Crystal record: Co7FeNi8 (Fmmm)

Co7FeNi8 was built from Mn7FeNi8 (Fmmm; itself made from NiMn by substitution) by replacing Mn by Co.

Method
We optimised the atoms and lattice with plane-wave PBE, keeping the symmetry. We then ran r2SCAN+rVV10 on the result. For comparison we relaxed it with the machine-learned potential MACE-MPA-0.

Computing times, on virtual CPUs of a shared Intel Xeon (Granite Rapids) server
Method | k-points | One run
PBE | 6×6×6 | 3.7 min on 8 CPUs
r2SCAN+rVV10 | 6×6×6 | 2.9 min on 6 CPUs
MACE-MPA-0 | n/a | under 1 s on 1 CPU
One run is the wall time to compute the 16-atom cell from scratch, at fixed geometry with those k-points, plus any analysis of its bands, orbitals and charges, which differs between methods.

The cell's proportions changed by 35% as it relaxed. The density of states is a broadened average over interpolated bands, and can be 20% or more from the value at the Fermi level itself. The spins were started parallel, and another order may lie lower.

Properties
Formation energy (eV/atom): PBE gives −0.012, MACE-MPA-0 gives −0.006
Spin moment per atom (μB): PBE gives 1.25, r2SCAN+rVV10 gives 1.38
Volume per atom (Å³): PBE gives 10.97, MACE-MPA-0 gives 11.02
Bulk modulus (GPa): MACE-MPA-0 gives 219
Density of states within 0.4 eV of E_F (states/eV per atom): PBE gives 1.11, r2SCAN+rVV10 gives 0.79

It has no band gap in PBE, and the states at the Fermi level are mainly Co d and Ni d.

Stability
At 0 K, MACE-MPA-0 finds no imaginary vibration in a supercell of 32 atoms.

Structure
The crystal is orthorhombic (Fmmm). Its primitive cell in extended XYZ format, in Å:
16
Lattice="0 4.9324 7.2004 2.4699 0 7.2004 2.4699 4.9324 0" pbc="T T T"
Co 2.47 4.932 10.798
Co 2.47 4.932 3.603
Co 2.47 2.466 3.6
Co 0 0 0
Co 2.47 7.416 7.2
Co 0 2.466 3.6
Co 2.47 2.449 7.2
Fe 2.47 4.932 7.2
Ni 3.701 8.627 9.007
Ni 1.238 3.695 1.807
Ni 1.232 1.237 1.807
Ni 3.708 8.627 12.594
Ni 3.701 6.17 12.594
Ni 3.708 6.17 9.007
Ni 1.232 3.695 5.393
Ni 1.238 1.237 5.393